Crystal record: YTiC4 (Pmmm)

This crystal was modelled from YHfC4 (Pmmm; itself made from YB2 by substitution) by replacing Hf by Ti.

The geometry is from PBEsol (VASP, 520 eV cutoff) under symmetry constraints. Values from the machine-learned potential SevenNet-0 follow a separate relaxation.

Computing times, on virtual CPUs of a shared server
Method | k-points | One run
PBEsol (VASP) | 15×11×7 | not given
MS2 (GPAW) | 15×11×7 | 2.7 min on 6 CPUs
SevenNet-0 | n/a | under 1 s on 1 CPU
One run is the wall time to compute the 6-atom cell from scratch, at fixed geometry with those k-points, plus any analysis of its bands, orbitals and charges, which differs between methods.

The density of states is a broadened average over interpolated bands, and can be 20% or more from the value at the Fermi level itself. The formation energy's elemental references include diamond-cubic C.

The crystal is orthorhombic (Pmmm). Its primitive cell in extended XYZ format, in Å:
6
Lattice="-2.6722 0 0 0 -3.4301 0 0 0 6.0866" pbc="T T T"
C -1.336 -1.715 1.525
C 0 -1.715 2.284
C 0 -1.715 3.802
C -1.336 -1.715 4.562
Y 0 0 0
Ti -1.336 0 3.043

At 0 K, SevenNet-0 finds it unstable, with imaginary vibration at the zone centre (down to 101i cm⁻¹). In PBEsol it is unstable against its elements.

Formation energy (eV/atom): PBEsol gives 0.032, SevenNet-0 gives −0.015
Volume per atom (Å³): PBEsol gives 9.30, SevenNet-0 gives 9.40
Density of states within 0.4 eV of E_F (states/eV per atom): PBEsol gives 0.26

It has no band gap in PBEsol, and the states at the Fermi level are mainly Ti d and Y d.